Triclinic Ba2Ag4Sn2SeS5Te2 from first principles

This crystal was modelled from BaAg2SnSe3Te (P1) by replacing 83.3% of the Se by S in an ordered pattern.

How was it computed?
VASP relaxed the cell in PBEsol, with PBE PAW potentials (S, Se, Ag, Sn_d, Te, Ba_sv_GW), a 520 eV cutoff, Gaussian smearing of 0.02 eV. That geometry also served for the hybrid HSE06 (VASP). A copy was also relaxed with the machine-learned potential SevenNet-l3i5+D3(BJ).

Computing times, on virtual CPUs of a shared Intel Xeon server
Method | k-points | One run
PBEsol (VASP) | 4×3×3 | 4.5 min on 4 CPUs
r2SCAN (VASP) | 4×3×3 | 13 min on 2 CPUs
HSE06 (VASP) | 2×2×2 | 4 min on 16 CPUs
SevenNet-l3i5+D3(BJ) | n/a | under 1 s on 1 CPU
One run is the wall time to compute the 16-atom cell from scratch, at fixed geometry with those k-points, plus any analysis of its bands, orbitals and charges, which differs between methods.

Spin-orbit coupling is left out of the properties listed below, though the crystal holds Te. The formation energy's elemental references include the S8 molecule.

Where are the atoms?
The crystal is triclinic (P1). Its primitive cell in extended XYZ format, in Å:
16
Lattice="-3.5749 2.9579 5.3009 3.9811 -3.2488 5.2794 5.2837 6.3864 -0.0049" pbc="T T T"
S 4.472 5.538 7.617
S 1.672 2.519 2.353
S 1.062 4.647 5.78
S 2.631 1.785 8.019
S 5.043 5.084 2.698
Se 2.195 -1.667 5.695
Ag 5.361 6.269 0.34
Ag 2.78 2.974 5.545
Ag -1.548 5.004 5.238
Ag 4.784 5.023 5.202
Sn 3.249 -0.539 7.719
Sn 2.074 5.719 7.713
Te 4.891 1.575 4.776
Te -1.431 1.447 4.772
Ba -0.565 2.474 7.987
Ba 1.835 5.794 2.772

What does the calculation predict?
Property | PBEsol | HSE06 | SevenNet-l3i5+D3(BJ)
Band gap (eV) | 0.39 | 1.30 | n/a
Formation energy (eV/atom) | −0.686 | n/a | −0.748
Volume per atom (Å³) | 26.80 | n/a | 26.40
Bulk modulus (GPa) | n/a | n/a | 29

In PBEsol the gap is direct in this ordered cell; the valence edge is mainly Ag d and S p.

What is known of its stability?
At 0 K, SevenNet-l3i5+D3(BJ) finds no imaginary vibration at the zone centre.